Relaxed structures: MnIr11Sn12

A second Mn atom was put on Ir sites at different distances from the first, in Mn-doped IrSn. All runs used one cell of 24 atoms, in which the atoms and the lattice relaxed.

MnIr11Sn12 (P-31m), spin-polarized, relaxed in r2SCAN:
{"group": "P-31m", "cell": {"a": 6.972, "c": 11.184}, "sites": [["Ir", "1b", 0, 0, 0.5], ["Ir", "2c", "1/3", "2/3", 0], ["Ir", "2d", "1/3", "2/3", 0.5], ["Ir", "2e", 0, 0, 0.2402], ["Ir", "4h", "1/3", "2/3", 0.2534], ["Mn", "1a", 0, 0, 0], ["Sn", "6k", 0, 0.3302, 0.624], ["Sn", "6k", 0, 0.3464, 0.1306]]}

MnIr11Sn12 (P-31m), spin-polarized, relaxed in PBEsol:
{"group": "P-31m", "cell": {"a": 6.937, "c": 11.094}, "sites": [["Ir", "1b", 0, 0, 0.5], ["Ir", "2c", "1/3", "2/3", 0], ["Ir", "2d", "1/3", "2/3", 0.5], ["Ir", "2e", 0, 0, 0.2417], ["Ir", "4h", "1/3", "2/3", 0.2516], ["Mn", "1a", 0, 0, 0], ["Sn", "6k", 0, 0.3313, 0.6249], ["Sn", "6k", 0, 0.3401, 0.1273]]}

MnIr5Sn6 (P-62m), close pair, spin-polarized, relaxed in r2SCAN:
{"group": "P-62m", "cell": {"a": 7.005, "c": 11.211}, "sites": [["Ir", "2e", 0, 0, 0.136], ["Ir", "4h", "1/3", "2/3", 0.1211], ["Ir", "4h", "1/3", "2/3", 0.3723], ["Mn", "2e", 0, 0, 0.3762], ["Sn", "3f", 0, 0.6758, 0], ["Sn", "3g", 0, 0.6457, 0.5], ["Sn", "6i", 0, 0.3463, 0.2419]]}

MnIr5Sn6 (P-62m), close pair, spin-polarized, relaxed in PBEsol:
{"group": "P-62m", "cell": {"a": 6.939, "c": 11.101}, "sites": [["Ir", "2e", 0, 0, 0.3659], ["Ir", "4h", "1/3", "2/3", 0.125], ["Ir", "4h", "1/3", "2/3", 0.3772], ["Mn", "2e", 0, 0, 0.1248], ["Sn", "3f", 0, 0.3375, 0], ["Sn", "3g", 0, 0.3269, 0.5], ["Sn", "6i", 0, 0.6589, 0.2527]]}

MnIr5Sn6 (P-31m), middle pair, spin-polarized, relaxed in r2SCAN:
{"group": "P-31m", "cell": {"a": 7.022, "c": 11.095}, "sites": [["Ir", "1a", 0, 0, 0], ["Ir", "1b", 0, 0, 0.5], ["Ir", "2d", "1/3", "2/3", 0.5], ["Ir", "2e", 0, 0, 0.2556], ["Ir", "4h", "1/3", "2/3", 0.2444], ["Mn", "2c", "1/3", "2/3", 0], ["Sn", "6k", 0, 0.324, 0.1344], ["Sn", "6k", 0, 0.3362, 0.6234]]}

MnIr5Sn6 (P-31m), middle pair, spin-polarized, relaxed in PBEsol:
{"group": "P-31m", "cell": {"a": 6.978, "c": 10.979}, "sites": [["Ir", "1a", 0, 0, 0], ["Ir", "1b", 0, 0, 0.5], ["Ir", "2d", "1/3", "2/3", 0.5], ["Ir", "2e", 0, 0, 0.2527], ["Ir", "4h", "1/3", "2/3", 0.2437], ["Mn", "2c", "1/3", "2/3", 0], ["Sn", "6k", 0, 0.3287, 0.1291], ["Sn", "6k", 0, 0.3352, 0.6249]]}

MnIr5Sn6 (P321), far pair, spin-polarized, relaxed in r2SCAN:
{"group": "P321", "cell": {"a": 7.028, "c": 11.075}, "sites": [["Ir", "2c", 0, 0, 0.1284], ["Ir", "2c", 0, 0, 0.3774], ["Ir", "2d", "1/3", "2/3", 0.1158], ["Ir", "2d", "1/3", "2/3", 0.3788], ["Ir", "2d", "1/3", "2/3", 0.6349], ["Mn", "2d", "1/3", "2/3", 0.8734], ["Sn", "3e", 0, 0.3206, 0], ["Sn", "3f", 0, 0.3356, 0.5], ["Sn", "6g", 0.0134, 0.677, 0.2554]]}

MnIr5Sn6 (P321), far pair, spin-polarized, relaxed in PBEsol:
{"group": "P321", "cell": {"a": 6.979, "c": 10.978}, "sites": [["Ir", "2c", 0, 0, 0.1271], ["Ir", "2c", 0, 0, 0.3763], ["Ir", "2d", "1/3", "2/3", 0.1166], ["Ir", "2d", "1/3", "2/3", 0.3773], ["Ir", "2d", "1/3", "2/3", 0.6339], ["Mn", "2d", "1/3", "2/3", 0.8748], ["Sn", "3e", 0, 0.3258, 0], ["Sn", "3f", 0, 0.335, 0.5], ["Sn", "6g", 0.0081, 0.6722, 0.252]]}
